Relaxed structures: AgNCO

In AgNCO, one Ag atom in 6 was replaced by Cu, Zn or Hg. All runs used one cell of 24 atoms, in which the atoms and the lattice relaxed.

AgNCO (R-3), relaxed in r2SCAN:
{"group": "R-3", "cell": {"a": 15.569, "c": 5.674}, "sites": [["Ag", "18f", 0.0561, 0.8546, 0.0075], ["C", "18f", 0.0516, 0.2136, 0.2668], ["N", "18f", 0.0567, 0.2456, 0.4571], ["O", "18f", 0.0538, 0.4496, 0.3226]]}

Cu substituting for Ag in AgNCO (R-3), 1 in 6, relaxed in r2SCAN:
24
Lattice="-0.0373 -0.0058 5.6473 7.8141 4.4849 1.8254 -7.6842 4.219 1.9295" pbc="T T T"
C -0.781 2.681 1.527
Ag 5.043 3.683 1.899
O 2.599 2.992 2.031
N -0.942 3.114 2.607
N 2.397 2.489 3.136
C -4.712 3.854 3.299
O -1.105 3.573 3.737
Ag 2.064 7.05 3.684
O 3.913 5.278 3.754
Ag -0.567 6.046 3.813
C 2.223 2.002 4.193
N -4.347 3.661 4.401
N 4.403 5.186 4.877
C -2.013 6.484 5.324
Ag -1.936 1.845 5.565
O -3.949 3.47 5.551
O 1.197 5.079 5.69
Ag 0.818 2.447 5.793
C 4.872 5.098 5.951
N -2.363 6.101 6.376
N 1.013 5.547 6.811
Cu -4.807 5.01 7.444
O -2.746 5.693 7.48
C 0.838 5.992 7.885

Cu substituting for Ag in AgNCO (R-3), 1 in 6, relaxed in PBEsol:
24
Lattice="-0.0312 -0.0299 5.6218 7.8751 4.5258 1.807 -7.7152 4.2132 1.8943" pbc="T T T"
C -0.696 2.693 1.44
O 2.644 3.007 2.035
Ag 5.109 3.809 1.952
N -0.907 3.139 2.518
N 2.433 2.48 3.121
C -4.729 3.793 3.199
O -1.12 3.601 3.63
Ag 2.026 7.07 3.693
O 3.92 5.262 3.809
Ag -0.606 6.116 3.771
C 2.241 1.966 4.173
N -4.337 3.656 4.311
N 4.437 5.208 4.916
C -2.04 6.538 5.238
Ag -1.828 1.844 5.484
O -3.913 3.52 5.455
O 1.186 5.1 5.701
Ag 0.908 2.35 5.777
C 4.938 5.154 5.988
N -2.395 6.109 6.282
N 1.007 5.554 6.82
Cu -4.799 4.889 7.294
O -2.772 5.656 7.362
C 0.838 5.995 7.908

Cu substituting for Ag in AgNCO (R-3), 1 in 6, relaxed in HSE06:
24
Lattice="-0.0181 0.0084 5.7245 8.0408 4.6227 1.8898 -7.9435 4.4358 1.9391" pbc="T T T"
C -0.807 2.818 1.491
Ag 5.22 3.824 1.972
O 2.67 3.037 2.15
N -0.958 3.256 2.563
N 2.461 2.55 3.246
C -4.881 4.004 3.274
O -1.112 3.712 3.683
Ag 2.14 7.296 3.755
Ag -0.617 6.303 3.891
O 4.086 5.477 3.956
C 2.275 2.081 4.301
N -4.503 3.805 4.364
N 4.573 5.383 5.067
C -2.116 6.774 5.354
O -4.102 3.609 5.497
Ag -1.982 1.964 5.636
Ag 0.856 2.594 5.876
O 1.16 5.335 5.902
C 5.043 5.294 6.133
N -2.479 6.391 6.394
N 1.011 5.798 7.017
Cu -5.001 5.265 7.546
O -2.859 5.989 7.484
C 0.871 6.244 8.088

Zn substituting for Ag in AgNCO (R-3), 1 in 6, relaxed in r2SCAN:
24
Lattice="-0.1534 0.0055 5.679 7.8675 4.1035 1.6726 -8.1634 4.4602 2.1319" pbc="T T T"
C -1.068 2.605 1.604
Ag 4.935 3.218 1.566
O 2.27 2.567 2.268
N -1.231 3.064 2.673
N 2.118 2.276 3.442
C -5.029 4.037 3.481
O 3.728 5.094 3.558
Ag 1.874 7.019 3.611
Ag -0.794 6.098 3.701
O -1.403 3.563 3.782
C 2.04 2.005 4.598
N -4.718 3.757 4.588
N 4.152 4.944 4.7
C -2.354 6.369 5.135
Ag -2.37 1.828 5.667
O -4.357 3.513 5.727
O 0.87 4.984 5.695
C 4.54 4.775 5.799
Ag 0.375 2.379 5.883
N -2.554 5.93 6.21
N 0.695 5.508 6.789
O -2.829 5.494 7.335
C 0.525 6.01 7.839
Zn -4.807 5.794 8.152

Zn substituting for Ag in AgNCO (R-3), 1 in 6, relaxed in PBEsol:
24
Lattice="-0.1512 0.0442 5.6627 7.7562 3.962 1.6961 -8.3146 4.8233 2.1485" pbc="T T T"
Ag 4.979 3.126 1.487
C -1.16 2.751 1.569
O 2.208 2.431 2.355
N -1.359 3.243 2.629
N 2.05 2.219 3.541
C -5.136 4.274 3.47
Ag 1.67 7.162 3.645
O -1.567 3.755 3.718
O 3.537 5.172 3.653
Ag -0.991 6.309 3.682
N -4.775 3.946 4.559
C 1.945 2.023 4.72
N 3.996 4.971 4.762
C -2.553 6.616 5.041
Ag -2.401 1.936 5.662
O -4.39 3.654 5.671
C 4.439 4.754 5.844
O 0.692 5.131 5.759
Ag 0.315 2.453 5.956
N -2.787 6.212 6.135
N 0.519 5.67 6.838
O -3.061 5.812 7.264
C 0.355 6.201 7.887
Zn -5.042 6.134 8.241

Zn substituting for Ag in AgNCO (R-3), 1 in 6, relaxed in HSE06:
24
Lattice="-0.154 0.0531 5.7352 8.0738 4.1976 1.7282 -8.5426 4.8883 2.1806" pbc="T T T"
Ag 5.149 3.298 1.547
C -1.184 2.857 1.573
O 2.28 2.462 2.422
N -1.344 3.335 2.627
C -5.252 4.382 3.465
N 2.132 2.285 3.607
O -1.511 3.833 3.724
Ag 1.841 7.381 3.702
O 3.809 5.371 3.76
Ag -0.941 6.451 3.786
N -4.912 4.07 4.549
C 2.025 2.123 4.774
N 4.257 5.187 4.872
C -2.562 6.811 5.144
Ag -2.474 1.994 5.747
O -4.55 3.786 5.663
C 4.686 4.99 5.945
O 0.744 5.37 5.907
Ag 0.339 2.633 6
N -2.823 6.422 6.218
N 0.591 5.891 6.993
O -3.118 6.029 7.34
C 0.447 6.397 8.038
Zn -5.102 6.309 8.325

Hg substituting for Ag in AgNCO (R-3), 1 in 6, relaxed in r2SCAN:
24
Lattice="-0.0277 0.0897 5.7169 7.4429 4.3622 1.9304 -7.7534 4.8154 2.0383" pbc="T T T"
C -0.831 3.043 1.648
O 2.58 2.857 1.939
Ag 4.896 3.528 1.862
N -1.042 3.492 2.714
N 2.177 2.728 3.113
C -4.681 3.839 3.551
Ag 2.005 7.358 3.748
O -1.269 3.977 3.817
O 3.773 5.444 3.93
Ag -0.694 6.415 3.913
C 1.813 2.624 4.215
N -4.274 3.835 4.643
N 4.179 5.326 5.081
C -2.195 6.937 5.389
Ag -2.013 2.113 5.817
O -3.799 3.813 5.798
Ag 0.713 2.909 5.941
O 0.949 5.395 5.872
C 4.545 5.225 6.195
N -2.413 6.701 6.523
N 0.878 5.893 6.992
O -2.65 6.431 7.686
Hg -7.52 4.989 7.762
C 0.815 6.334 8.08

Hg substituting for Ag in AgNCO (R-3), 1 in 6, relaxed in PBEsol:
24
Lattice="-0.0382 0.0486 5.7183 7.4258 4.3889 1.8856 -7.7517 4.8604 2.0177" pbc="T T T"
C -0.805 3.06 1.592
Ag 4.9 3.583 1.834
O 2.579 2.898 1.93
N -1.018 3.543 2.654
N 2.165 2.762 3.096
C -4.696 3.753 3.557
O -1.252 4.053 3.737
Ag 1.947 7.397 3.716
Ag -0.727 6.535 3.82
O 3.783 5.471 3.954
C 1.774 2.651 4.196
N -4.284 3.741 4.655
N 4.18 5.349 5.101
C -2.209 7.008 5.259
O -3.813 3.709 5.808
Ag -1.985 2.05 5.85
Ag 0.695 2.882 5.904
O 0.894 5.389 5.865
C 4.545 5.233 6.223
N -2.439 6.752 6.396
N 0.827 5.904 6.97
O -2.681 6.469 7.549
Hg -7.513 5.01 7.734
C 0.764 6.371 8.059

Hg substituting for Ag in AgNCO (R-3), 1 in 6, relaxed in HSE06:
24
Lattice="-0.0468 0.0598 5.7989 7.6061 4.4687 1.9096 -7.9576 4.97 2.0648" pbc="T T T"
C -0.828 3.107 1.628
Ag 4.973 3.64 1.864
O 2.625 2.918 2.027
N -1.043 3.596 2.667
N 2.199 2.789 3.185
C -4.871 3.85 3.631
O -1.274 4.106 3.745
Ag 1.983 7.533 3.781
Ag -0.772 6.636 3.869
O 3.909 5.59 4.047
C 1.79 2.685 4.263
N -4.437 3.835 4.705
N 4.298 5.458 5.189
C -2.243 7.182 5.357
O -3.955 3.796 5.848
Ag -2.081 2.145 5.921
Ag 0.7 2.963 6
O 0.876 5.516 6.009
C 4.657 5.333 6.294
N -2.463 6.937 6.481
N 0.821 6.037 7.105
O -2.697 6.668 7.634
Hg -7.717 5.137 7.865
C 0.769 6.523 8.166
